Crystal record: Zn2SiS4 (I-42d)

Zn2SiS4 was built from Zn2SiO4 (I-42d) by replacing O by S.

Structure relaxed by HSE06 in the program VASP. Also run on that structure: MS0 (VASP). Relaxed separately: r2SCAN (VASP) and the machine-learned potential SevenNet-0.

Computing times, on virtual CPUs of a shared Intel Xeon server
Method | k-points | One run
HSE06 (VASP) | 2×2×2 | 4.2 min on 6 CPUs
r2SCAN (VASP) | 5×5×5 | 4 min on 8 CPUs
MS0 (VASP) | 5×5×5 | 5.7 min on 4 CPUs
sX-LDA (VASP) | 3×3×3 | 7.4 min on 16 CPUs
HSE06+BSE (VASP) | 5×5×5 | 41 min on 16 CPUs
SevenNet-0 | n/a | under 1 s on 1 CPU
One run is the wall time to compute the 14-atom cell from scratch, at fixed geometry with those k-points, plus any analysis of its bands, orbitals and charges, which differs between methods. Semilocal runs correct the energies, forces and stresses of HSE06 (VASP) for a coarse k-mesh, and a single run's time leaves them out. The time of a method with +BSE in its name includes its semilocal bands and screening, but not the run whose gap it borrows.

The formation energy's elemental references include the S8 molecule. MS0 is the first meta-GGA “made simple”. MS0 typically makes a semiconductor's gap 0.6 eV too narrow. The HSE06 k-mesh is coarse, which can put its gap about 0.05 eV off.

The crystal is tetragonal, I-42d (No. 122), with a = 8.469 Å, c = 7.953 Å. Its sites are S 16e (0.001, 0.283, 0.386); Si 4a (0, 0, 0); Zn 8d (1/4, 0.166, 0.375). Zn has 4 S at 2.33 to 2.39 Å; Si has 4 S at 2.13 Å.

Band gap (eV): HSE06 gives 3.50, r2SCAN gives 2.78, MS0 gives 2.95
Formation energy (eV/atom): HSE06 gives −0.744, r2SCAN gives −0.790, SevenNet-0 gives −0.649
Volume per atom (Å³): HSE06 gives 20.37, r2SCAN gives 20.11, SevenNet-0 gives 20.70
Bulk modulus (GPa): SevenNet-0 gives 40
Harmonic-mean electron mass (m_e): r2SCAN gives 0.405
Harmonic-mean hole mass (m_e): r2SCAN gives 1.59

In HSE06 the gap is indirect. Excitons were added by the Bethe-Salpeter equation (HSE06+BSE, in VASP), on r2SCAN bands moved rigidly to the gap of HSE06. The equation's k-mesh and limited bands can put its refractive index 5% off, or 10% near the absorption edge. HSE06's gap is often 1 to 3 eV too narrow in a wide-gap crystal, and about 1 eV in a thin film, which puts the excitons too low by as much, and an index up to 15% too high. In HSE06+BSE, the mean refractive index at 589 nm is 2.53.

At 0 K, SevenNet-0 finds no imaginary vibration at the zone centre.